Relaxed structures: Ru2PtCoAl2

Films of Ru2PtCoAl2 with (110) faces were cut to different thicknesses. Each has the bulk's composition, and bare surfaces. Indices refer to the conventional cell of the ordered crystal (P4mm). The in-plane lattice was held at the bulk's, and all atoms relaxed.

The (110) surface of Ru2PtCoAl2 (P4mm), 4.1 Å film, spin-polarized, relaxed in PBE (VASP):
12
Lattice="9.55 0 0 0 4.1206 0 0 0 15.0609" pbc="T T F"
Al 6.197 2.06 6.336
Al 3.271 2.06 6.371
Ru 4.703 0 6.457
Pt 7.633 0 6.567
Co 1.923 0 6.683
Ru 0.147 2.06 6.853
Ru 0.147 0 8.208
Co 1.923 2.06 8.378
Pt 7.633 2.06 8.494
Ru 4.703 2.06 8.604
Al 3.271 0 8.69
Al 6.197 0 8.725

The (110) surface of Ru2PtCoAl2 (P4mm), 6.2 Å film, spin-polarized, relaxed in PBE (VASP):
18
Lattice="9.55 0 0 0 4.1206 0 0 0 17.1218" pbc="T T F"
Al 6.252 2.06 6.347
Ru 4.679 0 6.412
Al 3.174 2.06 6.388
Pt 7.733 0 6.616
Co 1.732 0 6.663
Ru 0.298 2.06 6.708
Ru 0.171 0 8.561
Al 3.292 0 8.561
Al 6.13 0 8.561
Co 1.821 2.06 8.561
Ru 4.695 2.06 8.561
Pt 7.781 2.06 8.561
Ru 0.298 2.06 10.413
Co 1.732 0 10.459
Pt 7.733 0 10.506
Ru 4.679 0 10.709
Al 3.174 2.06 10.733
Al 6.252 2.06 10.775

The (110) surface of Ru2PtCoAl2 (P4mm), 8.2 Å film, spin-polarized, relaxed in PBE (VASP):
24
Lattice="9.55 0 0 0 4.1206 0 0 0 19.1827" pbc="T T F"
Al 6.284 2.06 6.324
Ru 4.666 0 6.354
Al 3.125 2.06 6.414
Pt 7.772 0 6.633
Co 1.725 0 6.685
Ru 0.277 2.06 6.803
Ru 0.201 0 8.546
Al 3.292 0 8.519
Al 6.137 0 8.502
Ru 4.711 2.06 8.519
Pt 7.754 2.06 8.595
Co 1.808 2.06 8.661
Co 1.808 0 10.521
Pt 7.754 0 10.587
Ru 0.201 2.06 10.637
Ru 4.711 0 10.664
Al 3.292 2.06 10.664
Al 6.137 2.06 10.681
Ru 0.277 0 12.38
Co 1.725 2.06 12.498
Pt 7.772 2.06 12.55
Al 3.125 0 12.768
Ru 4.666 2.06 12.829
Al 6.284 0 12.859
